Relaxed structures: Ag3Cd3Sn2

In Ag3Cd3Sn2, every Cd atom was replaced by Zn, In or Hg. Each began in the structure of Ag3Cd3Sn2, and the atoms and the lattice relaxed within its symmetry.

Ag3Zn3Sn2 (Pmm2), relaxed in PBEsol (VASP):
{"group": "Pmm2", "cell": {"a": 4.362, "b": 5.666, "c": 5.909}, "sites": [["Ag", "1c", 0.5, 0, 0.7325], ["Ag", "2h", 0.5, 0.2484, 0.1501], ["Sn", "1a", 0, 0, 0.3861], ["Sn", "1d", 0.5, 0.5, 0.6082], ["Zn", "1b", 0, 0.5, 0.2492], ["Zn", "2g", 0, 0.2562, 0.862]]}

Ag3Hg3Sn2 (Pmm2), relaxed in PBEsol (VASP):
{"group": "Pmm2", "cell": {"a": 4.641, "b": 6.373, "c": 5.713}, "sites": [["Ag", "1c", 0.5, 0, 0.6915], ["Ag", "2h", 0.5, 0.2272, 0.1666], ["Hg", "1b", 0, 0.5, 0.2906], ["Hg", "2g", 0, 0.2448, 0.8469], ["Sn", "1a", 0, 0, 0.3608], ["Sn", "1d", 0.5, 0.5, 0.63]]}

Ag3Zn3Sn2 (Pmm2), held on the lattice of Ag3Cd3Sn2, relaxed in PBEsol (VASP):
{"group": "Pmm2", "cell": {"a": 4.615, "b": 5.952, "c": 6.017}, "sites": [["Ag", "1c", 0.5, 0, 0.7475], ["Ag", "2h", 0.5, 0.2511, 0.1575], ["Sn", "1a", 0, 0, 0.3824], ["Sn", "1d", 0.5, 0.5, 0.6138], ["Zn", "1b", 0, 0.5, 0.2208], ["Zn", "2g", 0, 0.2434, 0.8603]]}
